Relaxed structures: Ga6NAs4Sb

One point defect at a time was put into Ga6NAs4Sb: As vacancy (site 2 of 4); H interstitial. The perfect cell has 36 atoms. Its lattice was held, and the atoms relaxed.

Ga6NAs4Sb (Cm), relaxed in r2SCAN+D3(BJ):
{"group": "Cm", "cell": {"a": 14.652, "b": 3.886, "c": 9.267, "beta": 105.81}, "sites": [["As", "2a", 0.0743, 0.5, 0.7681], ["As", "2a", 0.1807, 0, 0.478], ["As", "2a", 0.3412, 0.5, 0.8316], ["As", "2a", 0.3931, 0.5, 0.4263], ["Ga", "2a", 0.0546, 0, 0.6014], ["Ga", "2a", 0.1393, 0, 0.2053], ["Ga", "2a", 0.2257, 0.5, 0.9835], ["Ga", "2a", 0.274, 0.5, 0.5655], ["Ga", "2a", 0.3645, 0, 0.2597], ["Ga", "2a", 0.4415, 0, 0.8755], ["N", "2a", 0.2408, 0, 0.1014], ["Sb", "2a", 0.0184, 0.5, 0.1556]]}

A neutral As vacancy (site 2 of 4) in Ga6NAs4Sb (Cm), 36-atom cell, relaxed in r2SCAN:
35
Lattice="-2.569 0 8.9638 -7.3557 -5.8631 -0.0136 7.3557 -5.8631 0.0136" pbc="T T T"
N 3.265 -8.224 0.951
N -4.105 -5.827 0.952
Sb -0.279 -9.82 1.052
N 3.214 -3.271 1.133
Sb -0.04 -5.812 1.434
Sb -0.261 -1.891 1.356
Ga 1.51 -7.926 1.845
Ga -5.899 -5.803 1.837
Ga 1.555 -3.726 1.894
Ga -2.672 -9.581 2.26
Ga -2.619 -5.85 2.367
Ga -2.705 -2.057 2.396
As 4.66 -5.785 3.672
As -2.585 -7.77 3.893
As -2.627 -3.947 3.924
As -5.953 -5.779 4.244
As 1.578 -7.655 4.384
As 1.425 -3.819 4.363
Ga -4.756 -7.705 5.053
Ga -4.777 -3.864 5.086
Ga -8.155 -5.836 5.279
Ga 2.848 -5.598 5.316
Ga -0.651 -7.777 5.399
Ga -0.719 -3.854 5.537
As -0.926 -9.783 6.838
As -1.091 -1.825 6.924
As -0.705 -5.902 6.957
Ga -3.354 -10.08 7.381
As -4.511 -7.833 7.451
As -4.459 -4.043 7.469
Ga -3.481 -1.814 7.823
Ga -2.969 -5.976 7.875
Ga 1.273 -6.985 8.388
Ga -6.587 -4.142 8.818
Ga -6.624 -7.651 8.872

A neutral As vacancy (site 2 of 4) in Ga6NAs4Sb (Cm), 36-atom cell, relaxed in PBEsol:
35
Lattice="-2.5552 0 8.9431 -7.3568 -5.824 -0.0252 7.3568 -5.824 0.0252" pbc="T T T"
N -4.1 -5.793 0.939
Sb -0.283 -9.756 1.043
N 3.261 -8.172 0.958
N 3.217 -3.262 1.127
Sb -0.276 -1.871 1.309
Sb -0.058 -5.77 1.45
Ga 1.511 -7.875 1.839
Ga -5.891 -5.768 1.818
Ga 1.555 -3.693 1.89
Ga -2.673 -9.528 2.247
Ga -2.631 -5.822 2.358
Ga -2.708 -2.056 2.38
As 4.674 -5.757 3.675
As -2.577 -7.733 3.894
As -2.623 -3.929 3.925
As -5.939 -5.753 4.223
As 1.581 -7.607 4.366
As 1.439 -3.819 4.36
Ga -4.743 -7.669 5.052
Ga -4.773 -3.841 5.088
Ga -8.138 -5.805 5.247
Ga 2.859 -5.607 5.323
Ga -0.641 -7.721 5.395
Ga -0.713 -3.825 5.523
As -0.906 -9.724 6.832
As -1.071 -1.806 6.918
As -0.689 -5.851 6.956
Ga -3.332 -10.053 7.36
As -4.49 -7.799 7.451
As -4.434 -3.968 7.469
Ga -3.49 -1.674 7.739
Ga -2.957 -5.92 7.86
Ga 1.282 -6.919 8.375
Ga -6.611 -7.596 8.843
Ga -6.571 -4.106 8.795

A neutral As vacancy (site 2 of 4) in Ga6NAs4Sb (Cm), 36-atom cell, relaxed in r2SCAN+D3(BJ):
35
Lattice="-2.5499 0 8.9097 -7.3261 -5.8284 -0.0207 7.3261 -5.8284 0.0207" pbc="T T T"
N 3.252 -8.172 0.948
N -4.085 -5.796 0.937
Sb -0.276 -9.766 1.049
N 3.207 -3.272 1.111
Sb -0.259 -1.885 1.337
Sb -0.045 -5.783 1.433
Ga 1.505 -7.879 1.841
Ga -5.872 -5.775 1.818
Ga 1.551 -3.715 1.877
Ga -2.658 -9.534 2.24
Ga -2.608 -5.819 2.348
Ga -2.688 -2.047 2.38
As 4.645 -5.755 3.659
As -2.568 -7.73 3.868
As -2.61 -3.928 3.904
As -5.923 -5.745 4.213
As 1.426 -3.803 4.339
As 1.577 -7.609 4.363
Ga -4.73 -7.662 5.019
Ga -4.751 -3.843 5.06
Ga -8.114 -5.804 5.238
Ga 2.843 -5.573 5.301
Ga -0.642 -7.73 5.37
Ga -0.71 -3.825 5.506
As -0.915 -9.726 6.8
As -0.688 -5.86 6.926
As -1.086 -1.809 6.888
Ga -3.334 -10.028 7.339
As -4.484 -7.789 7.405
As -4.426 -4.003 7.431
Ga -2.949 -5.935 7.828
Ga -3.486 -1.75 7.76
Ga 1.268 -6.923 8.347
Ga -6.591 -7.609 8.803
Ga -6.55 -4.116 8.755

A neutral H interstitial in Ga6NAs4Sb (Cm), 36-atom cell, relaxed in r2SCAN:
37
Lattice="-2.569 0 8.9638 -7.3557 -5.8631 -0.0136 7.3557 -5.8631 0.0136" pbc="T T T"
N 3.259 -8.189 0.846
N -4.071 -5.769 0.905
H 3.318 -5.483 0.915
N 3.204 -3.097 1.213
Sb -0.231 -9.803 1.336
Sb -0.241 -1.883 1.303
Sb -0.03 -5.796 1.376
Ga 1.503 -7.923 1.765
Ga -5.833 -5.843 1.836
Ga 1.541 -3.672 1.862
Ga -2.735 -9.575 2.315
Ga -2.595 -5.831 2.324
Ga -2.706 -2.028 2.279
As 4.644 -5.828 3.661
As -2.615 -7.743 3.881
As -2.608 -3.91 3.85
As 1.436 -7.888 4.216
As -5.944 -5.894 4.253
As 1.443 -3.907 4.291
Ga 2.594 -5.912 4.948
Ga -4.747 -3.953 5.022
Ga -4.745 -7.814 5.069
Ga -8.176 -5.899 5.275
Ga -0.716 -7.87 5.375
Ga -0.673 -3.94 5.457
As -0.92 -9.849 6.839
As -0.824 -5.972 6.865
As -0.831 -1.937 6.863
As 2.86 -5.994 7.327
As -4.445 -3.991 7.407
As -4.482 -7.824 7.465
Ga -3.074 -2.014 7.727
Ga -3.185 -9.857 7.779
Ga -3.043 -5.925 7.819
Ga 0.828 -6.467 8.688
Ga -6.556 -4.057 8.772
Ga -6.549 -7.598 8.866

A neutral H interstitial in Ga6NAs4Sb (Cm), 36-atom cell, relaxed in PBEsol:
37
Lattice="-2.5552 0 8.9431 -7.3568 -5.824 -0.0252 7.3568 -5.824 0.0252" pbc="T T T"
N 3.261 -8.138 0.846
N -4.063 -5.73 0.887
H 3.297 -5.42 0.964
N 3.207 -3.069 1.208
Sb -0.236 -9.753 1.345
Sb -0.25 -1.862 1.301
Sb -0.033 -5.755 1.382
Ga 1.503 -7.874 1.75
Ga -5.816 -5.813 1.819
Ga 1.541 -3.645 1.846
Ga -2.742 -9.511 2.303
Ga -2.597 -5.795 2.306
Ga -2.718 -2.02 2.27
As 4.643 -5.788 3.658
As -2.601 -3.889 3.847
As -2.61 -7.689 3.876
As 1.442 -7.841 4.195
As -5.938 -5.862 4.23
As 1.447 -3.885 4.269
Ga 2.595 -5.878 4.95
Ga -4.742 -3.93 5.013
Ga -4.74 -7.771 5.063
Ga -8.173 -5.858 5.232
Ga -0.702 -7.818 5.358
Ga -0.663 -3.913 5.44
As -0.899 -9.786 6.825
As -0.805 -1.914 6.845
As -0.795 -5.93 6.859
As 2.862 -5.953 7.328
As -4.43 -3.964 7.393
As -4.464 -7.774 7.454
Ga -3.052 -1.996 7.702
Ga -3.161 -9.799 7.763
Ga -3.017 -5.887 7.799
Ga 0.838 -6.414 8.698
Ga -6.541 -4.029 8.737
Ga -6.532 -7.535 8.828

A neutral H interstitial in Ga6NAs4Sb (Cm), 36-atom cell, relaxed in r2SCAN+D3(BJ):
37
Lattice="-2.5499 0 8.9097 -7.3261 -5.8284 -0.0207 7.3261 -5.8284 0.0207" pbc="T T T"
N 3.248 -8.142 0.845
N -4.051 -5.735 0.891
H 3.294 -5.453 0.94
N 3.196 -3.085 1.197
Sb -0.23 -9.748 1.334
Sb -0.24 -1.873 1.3
Sb -0.033 -5.764 1.37
Ga 1.498 -7.874 1.756
Ga -5.806 -5.811 1.817
Ga 1.537 -3.66 1.842
Ga -2.721 -9.523 2.295
Ga -2.582 -5.798 2.305
Ga -2.694 -2.017 2.265
As 4.629 -5.794 3.647
As -2.591 -3.889 3.829
As -2.598 -7.698 3.857
As 1.434 -7.841 4.193
As -5.916 -5.861 4.222
As 1.439 -3.885 4.261
Ga 2.586 -5.876 4.926
Ga -4.72 -7.772 5.033
Ga -4.723 -3.93 4.989
Ga -8.138 -5.862 5.231
Ga -0.707 -7.821 5.344
Ga -0.666 -3.915 5.423
As -0.906 -9.79 6.8
As -0.808 -5.931 6.83
As -0.818 -1.921 6.822
As 2.852 -5.952 7.295
As -4.456 -7.777 7.417
As -4.421 -3.965 7.362
Ga -3.161 -9.797 7.732
Ga -3.054 -1.999 7.679
Ga -3.022 -5.888 7.767
Ga 0.831 -6.421 8.648
Ga -6.522 -4.033 8.709
Ga -6.514 -7.55 8.798
